Relaxed structures: Sn2SeTe

One point defect at a time was put into Sn2SeTe: Sn vacancy; Se vacancy; Te vacancy. The perfect cell has 28 atoms. Its lattice was held, and the atoms relaxed.

A neutral Sn vacancy in Sn2SeTe (R-3m), 28-atom cell, relaxed in PBEsol (VASP):
{"group": "R3", "cell": {"a": 11.458, "c": 21.121}, "sites": [["Se", "3a", 0, 0, 0.0705], ["Se", "9b", 0.0481, 0.8104, 0.7373], ["Se", "9b", 0.1366, 0.4187, 0.072], ["Sn", "3a", 0, 0, 0.816], ["Sn", "9b", 0.033, 0.7984, 0.4846], ["Sn", "9b", 0.0544, 0.8112, 0.9925], ["Sn", "9b", 0.1367, 0.4289, 0.8144], ["Sn", "9b", 0.1433, 0.4213, 0.3274], ["Te", "3a", 0, 0, 0.5722], ["Te", "9b", 0.0484, 0.8131, 0.2391], ["Te", "9b", 0.1438, 0.4281, 0.5707]]}

A neutral Se vacancy in Sn2SeTe (R-3m), 28-atom cell, spin-polarized, relaxed in PBEsol (VASP):
{"group": "R-3", "cell": {"a": 11.458, "c": 21.121}, "sites": [["Se", "18f", 0.0551, 0.8108, 0.6665], ["Sn", "6c", 0, 0, 0.2576], ["Sn", "18f", 0.0364, 0.8208, 0.9267], ["Sn", "18f", 0.0513, 0.8098, 0.4112], ["Te", "3b", 0, 0, 0.5], ["Te", "18f", 0.0306, 0.7889, 0.1731]]}

A neutral Te vacancy in Sn2SeTe (R-3m), 28-atom cell, spin-polarized, relaxed in PBEsol (VASP):
{"group": "R-3", "cell": {"a": 11.458, "c": 21.121}, "sites": [["Se", "3b", 0, 0, 0.5], ["Se", "18f", 0.0244, 0.7732, 0.1741], ["Sn", "6c", 0, 0, 0.2451], ["Sn", "18f", 0.0418, 0.8263, 0.9122], ["Sn", "18f", 0.0556, 0.8147, 0.4217], ["Te", "18f", 0.0581, 0.8122, 0.669]]}
